Relaxed structures: TaNbP2

One point defect at a time was put into TaNbP2: P vacancy (next to 4 Nb and 2 Ta); Nb vacancy; Ta vacancy. The perfect cell has 36 atoms. Its lattice was held, and the atoms relaxed.

A neutral Nb vacancy in TaNbP2 (Imm2), 36-atom cell, relaxed in PBE (VASP):
{"group": "Imm2", "cell": {"a": 10.0, "b": 10.04, "c": 11.423}, "sites": [["Nb", "4c", 0.1659, 0.5, 0.7486], ["Nb", "4d", 0, 0.3344, 0.249], ["Nb", "8e", 0.1665, 0.167, 0.7501], ["P", "2a", 0, 0, 0.6678], ["P", "2b", 0, 0.5, 0.9159], ["P", "4c", 0.1677, 0.5, 0.1667], ["P", "4c", 0.1681, 0, 0.4111], ["P", "4d", 0, 0.164, 0.9198], ["P", "4d", 0, 0.3321, 0.6659], ["P", "8e", 0.1642, 0.1675, 0.1694], ["P", "8e", 0.165, 0.3314, 0.417], ["Ta", "2b", 0, 0.5, 0.5005], ["Ta", "4c", 0.172, 0, 0.0037], ["Ta", "4d", 0, 0.1634, 0.4998], ["Ta", "8e", 0.168, 0.3348, 0.0008]]}
